Computed properties of InSb3STe5 (Pm)

InSb3STe5 was derived from BiSb3STe5 (Pm; itself made from Sb2Te3 by substitution) by replacing Bi by In.

r2SCAN+D3(BJ): meta-GGA DFT (our DFT code), gave the structure
HSE06+D3(BJ): hybrid DFT (VASP), at the r2SCAN+D3(BJ) geometry
rVV10: plane-wave DFT (our DFT code), relaxed for itself

Computing times, on virtual CPUs of a shared Intel Xeon server
Method | k-points | One run
r2SCAN+D3(BJ) (our DFT code) | 4×6×3 | 3.9 min on 2 CPUs
rVV10 (our DFT code) | 4×6×3 | 4 min on 1 CPU
r2SCAN+D3(BJ)-ATM+SOC (our DFT code) | 4×6×3 | 7 min on 2 CPUs
TASK (GPAW) | 4×6×3 | not given
HISS (our DFT code) | 2×3×2 | 3.6 min on 1 CPU
HSE06+D3(BJ) (VASP) | 2×3×2 | not given
One run is the wall time to compute the 10-atom cell from scratch, at fixed geometry with those k-points, plus any analysis of its bands, orbitals and charges, which differs between methods.

Spin-orbit coupling is left out of the properties listed below, though the crystal holds Sb and Te. The formation energy's elemental references include the S8 molecule.

Property | r2SCAN+D3(BJ) | HSE06+D3(BJ) | rVV10
Band gap (eV) | 0.21 | 0.40 | 0.00
Formation energy (eV/atom) | −0.225 | n/a | −0.183
Volume per atom (Å³) | 31.10 | n/a | 32.24
Bulk modulus (GPa) | n/a | n/a | 32
Shear modulus (GPa) | n/a | n/a | 14
Highest TO phonon at Γ (cm⁻¹) | 187 | n/a | 164

The hybrid HSE06+D3(BJ) in our DFT code has no result, as its electronic state failed the program's own checks.

At 0 K, r2SCAN+D3(BJ) finds no imaginary vibration at the zone centre.

The crystal is monoclinic (Pm). Its primitive cell in POSCAR format:
InSb3STe5
1.0
-1.7005 0 -7.1225
0 4.1905 0
10.4169 0 -0.0172
S Sb Te In
1 3 5 1
Direct
0.0257 0 0.9922
0.6008 0 0.8028
0.3712 0 0.1751
0.8991 0.5 0.185
0.7813 0 0.343
0.2173 0 0.6652
0.2791 0.5 0.357
0.7317 0.5 0.6471
0.4943 0.5 0.9978
0.0995 0.5 0.8348

In has 2 S at 2.79 and 4 Te at 2.94 to 3.00 Å.